Computed properties of Ir4Bi4SeS3 (R3)

This crystal was built from IrBiSe (P213) by replacing 75% of the Se by S in an ordered pattern.

Method
The DFT code relaxed the cell in HSE06, with the DFT code's soft PAW datasets, plane waves to 420 eV, Gaussian smearing of 0.02 eV, and energies, forces and stresses corrected to twice the k-points along each axis by r2SCAN's change. A copy was also relaxed with r2SCAN and the machine-learned potential PET-MAD-S 1.6.

Computing times, on virtual CPUs of a shared AMD EPYC server
Method | k-points | One run
HSE06 | 3×3×3 | 53 s on 2 CPUs
r2SCAN | 4×4×4 | 39 s on 1 CPU
DD-r2SCANH | 2×2×2 | 48 s on 1 CPU
PET-MAD-S 1.6 | n/a | under 1 s on 1 CPU
One run is the wall time to compute the 12-atom cell from scratch, at fixed geometry with those k-points, plus any analysis of its bands, orbitals and charges, which differs between methods. One run of DD-r2SCANH leaves out the run for its permittivity. Semilocal runs correct the energies, forces and stresses of HSE06 for a coarse k-mesh, and a single run's time leaves them out.

Spin-orbit coupling is left out of the properties listed below, though the crystal holds Bi and Ir. The formation energy's elemental references include the S8 molecule. The HSE06 k-mesh is coarse, which can put its gap about 0.05 eV off.

Structure
Trigonal, R3 (No. 146, hexagonal axes), with a = 8.780 Å, c = 10.642 Å
Se 3a (0, 0, 0.6193)
S 9b (0.2553, 0.2443, 0.1274)
Ir 3a (0, 0, 0.0207), 9b (0.1932, 0.3424, 0.3269)
Bi 3a (0, 0, 0.3673), 9b (0.4174, 0.0806, 0.2100)

Stability
At 0 K, HSE06 finds no imaginary vibration at the zone centre. Its HSE06 energy of mixing from IrBiSe and IrBiS in the P213 structure is +8 meV/atom.

Properties
Property | HSE06 | r2SCAN | PET-MAD-S 1.6
Band gap (eV) | 1.36 | 0.88 | n/a
Formation energy (eV/atom) | −0.403 | −0.338 | −0.342
Volume per atom (Å³) | 19.73 | 20.12 | 20.17
Bulk modulus (GPa) | n/a | n/a | 131
Harmonic-mean electron mass (m_e) | n/a | 0.400 | n/a
Harmonic-mean hole mass (m_e) | n/a | 0.40 | n/a

In HSE06 the gap is indirect.